Monoclinic Li3Cd2VO6 from first principles

The starting structure is that of Li3Zn2SbO6 (C2/m), with Sb replaced by V, and Zn replaced by Cd.

VASP relaxed the atoms and the lattice in PBE+U, with PBE PAW potentials (Li_sv, O, V_pv, Cd), a 520 eV cutoff, Gaussian smearing of 0.05 eV, U = 3.25 eV on V d and 5×5×5 k-points along the computed cell's own vectors. r2SCAN was run once at that geometry, with no U, from the same starting spins. The spins are collinear and spin–orbit coupling is left out, so no moment has an orbital part. An atom's moment is the part within a sphere round it, so the atoms' moments needn't add up to the cell's.

Computing times, on virtual CPUs of a shared server
Method | k-points | Work | Runs | Total CPU time
PBE+U (VASP) | 5×5×5 | 1 cell of 12 atoms, relaxed | 6 | 3.1 h
r2SCAN (VASP) | 5×5×5 | 1 cell of 12 atoms, fixed geometry | 1 | 20 min
A total includes any relaxation, mostly from another method's geometry, and further runs for band edges, spin states, other properties or references, whose cells and meshes can differ.

The PBE+U formation energy is against the pure elements, each relaxed by the same method but with no U on V. It includes the fitted corrections of Wang et al. (2021) that the Materials Project uses: −0.687 eV for each O and −1.700 eV for each V. In a test on known compounds, such values lay typically 0.05 eV per atom from measured enthalpies, and over 0.18 in one case of ten. It doesn't show whether the crystal is stable against other compounds.

Net spin moment of the 12-atom cell: PBE+U gives 0.00 μB, r2SCAN gives 0.01 μB
Formation energy: PBE+U gives −1.961 eV/atom
Volume: PBE+U gives 11.07 Å³ per atom

In PBE+U the state given has no atom with a moment of 0.1 μB or more, and a gap at the computed k-points. Its spins started with sizes of 3 μB on V. The crystal was first relaxed from a start with parallel spins, and two other patterns of signs were then tried at that geometry. Both ended with much the same moments as the first. An order that wasn't tried may lie lower. The relaxation kept the symmetry of the atoms and their starting spins. Any distortions of under 0.02 Å were then averaged out.

The crystal is monoclinic, C2/m (No. 12), with a = 5.460 Å, b = 9.906 Å, c = 5.180 Å, β = 108.5°. These and the sites are of the conventional cell, and the computed one has 12 atoms.

Element | Site | Position | Spin moment in PBE+U (μB) | Spin moment in r2SCAN (μB)
Li | 4h | 0, 0.1284, 1/2 | 0.00 | 0.00
Li | 2d | 0, 1/2, 1/2 | 0.00 | 0.00
O | 8j | 0.2088, 0.1361, 0.2372 | 0.00 | 0.00
O | 4i | 0.2200, 0, 0.7728 | 0.00 | 0.00
V | 2a | 0, 0, 0 | 0.00 | 0.00
Cd | 4g | 0, 0.3281, 0 | 0.00 | 0.00